Relaxed structures: PtPdNi2Ge4

In PtPdNi2Ge4, a fraction x of the Ge atoms was replaced by Si. Every composition used one cell of 8 atoms with 4 of these sites, and the atoms and the lattice relaxed.

PtPdNi2Ge4 (Pm), relaxed in PBEsol:
{"group": "Pm", "cell": {"a": 5.477, "b": 3.555, "c": 5.998, "beta": 90.22}, "sites": [["Ge", "1a", 0.2092, 0, 0.5841], ["Ge", "1a", 0.6706, 0, 0.9093], ["Ge", "1b", 0.329, 0.5, 0.089], ["Ge", "1b", 0.7925, 0.5, 0.4177], ["Ni", "1a", 0.5064, 0, 0.3083], ["Ni", "1b", 0.4932, 0.5, 0.6914], ["Pd", "1b", 0.9971, 0.5, 0.8056], ["Pt", "1a", 0.0019, 0, 0.1948]]}

PtPdNi2SiGe3 (Pm), relaxed in PBEsol:
{"group": "Pm", "cell": {"a": 5.424, "b": 3.521, "c": 5.987, "beta": 90.33}, "sites": [["Ge", "1a", 0.2116, 0, 0.584], ["Ge", "1b", 0.3324, 0.5, 0.0833], ["Ge", "1b", 0.7931, 0.5, 0.4188], ["Ni", "1a", 0.507, 0, 0.3027], ["Ni", "1b", 0.4994, 0.5, 0.7015], ["Pd", "1b", 0.9889, 0.5, 0.8075], ["Pt", "1a", 0.9966, 0, 0.1886], ["Si", "1a", 0.671, 0, 0.9136]]}

PtPdNi2Si2Ge2 (Pm), relaxed in PBEsol:
{"group": "Pm", "cell": {"a": 5.393, "b": 3.497, "c": 5.917, "beta": 90.15}, "sites": [["Ge", "1a", 0.2064, 0, 0.5838], ["Ge", "1a", 0.6619, 0, 0.9129], ["Ni", "1a", 0.509, 0, 0.3063], ["Ni", "1b", 0.4967, 0.5, 0.6851], ["Pd", "1b", 0.9978, 0.5, 0.8087], ["Pt", "1a", 0.0035, 0, 0.198], ["Si", "1b", 0.3288, 0.5, 0.0883], ["Si", "1b", 0.7958, 0.5, 0.4168]]}

PtPdNi2Si3Ge (Pm), relaxed in PBEsol:
{"group": "Pm", "cell": {"a": 5.366, "b": 3.469, "c": 5.852, "beta": 90.27}, "sites": [["Ge", "1a", 0.6606, 0, 0.9117], ["Ni", "1a", 0.5064, 0, 0.3146], ["Ni", "1b", 0.4874, 0.5, 0.6792], ["Pd", "1b", 0.0036, 0.5, 0.8031], ["Pt", "1a", 0.0073, 0, 0.2014], ["Si", "1a", 0.2029, 0, 0.5811], ["Si", "1b", 0.3336, 0.5, 0.0892], ["Si", "1b", 0.7982, 0.5, 0.4197]]}

PtPdNi2Si4 (Pm), relaxed in PBEsol:
{"group": "Pm", "cell": {"a": 5.31, "b": 3.453, "c": 5.805, "beta": 90.43}, "sites": [["Ni", "1a", 0.5074, 0, 0.3109], ["Ni", "1b", 0.4922, 0.5, 0.6889], ["Pd", "1b", 0.9956, 0.5, 0.8047], ["Pt", "1a", 0.0035, 0, 0.1956], ["Si", "1a", 0.2034, 0, 0.5823], ["Si", "1a", 0.6597, 0, 0.9154], ["Si", "1b", 0.3393, 0.5, 0.0832], ["Si", "1b", 0.799, 0.5, 0.419]]}
